Relaxed structures: Mo

Hydrostatic pressure was applied to Mo. The atoms and the lattice relaxed at each pressure.

Mo (Im-3m), relaxed in vdW-DF-C09 (SIESTA):
{"group": "Im-3m", "cell": {"a": 3.138}, "sites": [["Mo", "2a", 0, 0, 0]]}

Mo (Im-3m), at 2.5 GPa, relaxed in LDA (VASP):
{"group": "Im-3m", "cell": {"a": 3.107}, "sites": [["Mo", "2a", 0, 0, 0]]}

Mo (Im-3m), at 2.5 GPa, relaxed in vdW-DF-C09 (SIESTA):
{"group": "Im-3m", "cell": {"a": 3.129}, "sites": [["Mo", "2a", 0, 0, 0]]}

Mo (Im-3m), at 5 GPa, relaxed in LDA (VASP):
{"group": "Im-3m", "cell": {"a": 3.099}, "sites": [["Mo", "2a", 0, 0, 0]]}

Mo (Im-3m), at 5 GPa, relaxed in vdW-DF-C09 (SIESTA):
{"group": "Im-3m", "cell": {"a": 3.12}, "sites": [["Mo", "2a", 0, 0, 0]]}

Mo (Im-3m), at 7.5 GPa, relaxed in LDA (VASP):
{"group": "Im-3m", "cell": {"a": 3.091}, "sites": [["Mo", "2a", 0, 0, 0]]}

Mo (Im-3m), at 7.5 GPa, relaxed in vdW-DF-C09 (SIESTA):
{"group": "Im-3m", "cell": {"a": 3.112}, "sites": [["Mo", "2a", 0, 0, 0]]}

Mo (Im-3m), at 10 GPa, relaxed in LDA (VASP):
{"group": "Im-3m", "cell": {"a": 3.083}, "sites": [["Mo", "2a", 0, 0, 0]]}

Mo (Im-3m), at 10 GPa, relaxed in r2SCAN (our DFT code):
{"group": "Im-3m", "cell": {"a": 3.115}, "sites": [["Mo", "2a", 0, 0, 0]]}

Mo (Im-3m), at 10 GPa, relaxed in vdW-DF-C09 (SIESTA):
{"group": "Im-3m", "cell": {"a": 3.104}, "sites": [["Mo", "2a", 0, 0, 0]]}
